Relaxed structures: MgZn2HgSTe3

In MgZn2HgSTe3, every Zn atom was replaced by Mn or Cd. Each began in the structure of MgZn2HgSTe3, and the atoms and the lattice relaxed within its symmetry.

MgZn2HgSTe3 (Pm), relaxed in r2SCAN (VASP):
{"group": "Pm", "cell": {"a": 7.493, "b": 4.354, "c": 7.502, "beta": 108.84}, "sites": [["Hg", "1a", 0.2563, 0, 0.7468], ["Mg", "1b", 0.7139, 0.5, 0.737], ["S", "1b", 0.3705, 0.5, 0.608], ["Te", "1a", 0.3867, 0, 0.1437], ["Te", "1a", 0.8629, 0, 0.6124], ["Te", "1b", 0.8864, 0.5, 0.1291], ["Zn", "1a", 0.7588, 0, 0.2461], ["Zn", "1b", 0.2644, 0.5, 0.277]]}

MgCd2HgSTe3 (Pm), relaxed in PBEsol (VASP):
{"group": "Pm", "cell": {"a": 7.707, "b": 4.484, "c": 7.708, "beta": 108.76}, "sites": [["Cd", "1a", 0.7624, 0, 0.2501], ["Cd", "1b", 0.2627, 0.5, 0.2776], ["Hg", "1a", 0.2575, 0, 0.7448], ["Mg", "1b", 0.7108, 0.5, 0.7309], ["S", "1b", 0.3725, 0.5, 0.6274], ["Te", "1a", 0.3819, 0, 0.1298], ["Te", "1a", 0.8705, 0, 0.6286], ["Te", "1b", 0.8815, 0.5, 0.1108]]}

MgCd2HgSTe3 (Pm), held on the lattice of MgZn2HgSTe3, relaxed in r2SCAN (VASP):
{"group": "Pm", "cell": {"a": 7.491, "b": 4.356, "c": 7.499, "beta": 108.78}, "sites": [["Cd", "1a", 0.7794, 0, 0.235], ["Cd", "1b", 0.2841, 0.5, 0.2959], ["Hg", "1a", 0.2321, 0, 0.753], ["Mg", "1b", 0.6968, 0.5, 0.7271], ["S", "1b", 0.3616, 0.5, 0.643], ["Te", "1a", 0.3952, 0, 0.1357], ["Te", "1a", 0.8474, 0, 0.6144], ["Te", "1b", 0.9034, 0.5, 0.096]]}

MgCd2HgSTe3 (Pm), held on the lattice of MgZn2HgSTe3, relaxed in PBEsol (VASP):
{"group": "Pm", "cell": {"a": 7.441, "b": 4.321, "c": 7.446, "beta": 108.59}, "sites": [["Cd", "1a", 0.2292, 0, 0.7875], ["Cd", "1b", 0.303, 0.5, 0.2952], ["Hg", "1a", 0.7569, 0, 0.2214], ["Mg", "1b", 0.7273, 0.5, 0.6876], ["S", "1b", 0.6468, 0.5, 0.351], ["Te", "1a", 0.1374, 0, 0.4028], ["Te", "1a", 0.6074, 0, 0.8382], ["Te", "1b", 0.0919, 0.5, 0.9163]]}
